Cs2ThCl4Br2 (C2/m)

The starting structure is a calculated one from the Alexandria database (agm004565513).

Method
We optimised the atoms and lattice with plane-wave r2SCAN in our DFT code, keeping the symmetry. We then ran the hybrid HSE06 (VASP) on the result. For comparison we relaxed it with PBEsol (our DFT code) and r2SCAN+D3(BJ)+SOC (our DFT code).

Computing times, on virtual CPUs of a shared AMD EPYC server
Method | k-points | One run
r2SCAN (our DFT code) | 4×4×4 | 52 s on 1 CPU
PBEsol (our DFT code) | 4×4×4 | 30 s on 1 CPU
SCAN+rVV10 (VASP) | 4×4×4 | not given
r2SCAN+D3(BJ)+SOC (our DFT code) | 4×4×4 | 62 s on 2 CPUs
DD-r2SCANH (VASP) | 2×2×2 | not given
HSE06 (VASP) | 2×2×2 | not given
One run is the wall time to compute the 9-atom cell from scratch, at fixed geometry with those k-points, plus any analysis of its bands, orbitals and charges, which differs between methods. One run of DD-r2SCANH (VASP) leaves out the run for its permittivity.

The formation energy's elemental references include the Br2 molecule.

Structure
{"space_group": "C2/m (No. 12)", "abc_angstrom": [13.639, 7.696, 6.209], "angles": [90, 91.29, 90], "sites": [["Cl", "8j", 0.0798, 0.2535, 0.2429], ["Br", "4i", 0.1763, 0, 0.7598], ["Cs", "4i", 0.34, 0, 0.2666], ["Th", "2a", 0, 0, 0]]}

Th has 2 Br at 2.86 and 4 Cl at 2.68 Å.

Properties
Band gap (eV): r2SCAN gives 4.84, HSE06 gives 5.90, PBEsol gives 4.45, r2SCAN+D3(BJ)+SOC gives 4.75
Formation energy (eV/atom): r2SCAN gives −2.408, PBEsol gives −2.142, r2SCAN+D3(BJ)+SOC gives −2.466
Volume per atom (Å³): r2SCAN gives 36.20, PBEsol gives 34.65, r2SCAN+D3(BJ)+SOC gives 35.01
Mean static permittivity: r2SCAN gives 7.6
Mean electronic permittivity: r2SCAN gives 2.82, PBEsol gives 3.07

In r2SCAN the gap is nearly direct; the valence edge is mainly Br p and Cl p; the conduction edge is mainly Th f. The hybrid DD-r2SCANH in the program VASP disagrees on the band gap, giving 7.68 eV.

Stability
At 0 K, r2SCAN finds no imaginary vibration at the zone centre, though PBEsol finds a vibration that is very soft or unstable.